Relaxed structures: NiSiAs

Films of NiSiAs with (110) faces were cut to different thicknesses. Each has the bulk's composition, and bare surfaces. The in-plane lattice was held at the bulk's, and all atoms relaxed.

NiSiAs (F-43m), relaxed in LDA:
{"group": "F-43m", "cell": {"a": 5.58}, "sites": [["As", "4c", 0.25, 0.25, 0.25], ["Ni", "4a", 0, 0, 0], ["Si", "4d", 0.25, 0.25, 0.75]]}

The (110) surface of NiSiAs (F-43m), 3.9 Å film, relaxed in LDA:
6
Lattice="5.5804 0 0 0 3.9459 0 0 0 14.973" pbc="T T F"
As 4.123 0 6.31
Si 1.525 0 6.685
Ni 2.723 1.973 6.734
Ni 5.513 0 8.239
Si 4.315 1.973 8.288
As 1.333 1.973 8.663

The (110) surface of NiSiAs (F-43m), 5.9 Å film, relaxed in LDA:
9
Lattice="5.5804 0 0 0 3.9459 0 0 0 16.946" pbc="T T F"
Si 1.491 0 6.53
As 4.157 0 6.458
Ni 2.778 1.973 6.784
Ni 5.541 0 8.473
As 1.268 1.973 8.473
Si 4.241 1.973 8.473
Ni 2.778 1.973 10.162
Si 1.491 0 10.416
As 4.157 0 10.488

The (110) surface of NiSiAs (F-43m), 7.9 Å film, relaxed in LDA:
12
Lattice="5.5804 0 0 0 3.9459 0 0 0 18.919" pbc="T T F"
Si 1.508 0 6.526
As 4.168 0 6.512
Ni 2.774 1.973 6.79
As 1.297 1.973 8.522
Si 4.223 1.973 8.475
Ni 5.561 0 8.558
Si 1.433 0 10.444
As 4.087 0 10.397
Ni 2.771 1.973 10.361
Ni 5.564 0 12.129
As 1.378 1.973 12.407
Si 4.299 1.973 12.393

The (110) surface of NiSiAs (F-43m), 9.9 Å film, relaxed in LDA:
15
Lattice="5.5804 0 0 0 3.9459 0 0 0 20.892" pbc="T T F"
Si 1.487 0 6.532
As 4.182 0 6.507
Ni 2.768 1.973 6.78
Ni 5.565 0 8.514
As 1.323 1.973 8.537
Si 4.222 1.973 8.465
Si 1.395 0 10.446
As 4.14 0 10.446
Ni 2.804 1.973 10.446
Ni 5.565 0 12.378
As 1.323 1.973 12.355
Si 4.222 1.973 12.427
Ni 2.768 1.973 14.112
Si 1.487 0 14.36
As 4.182 0 14.385
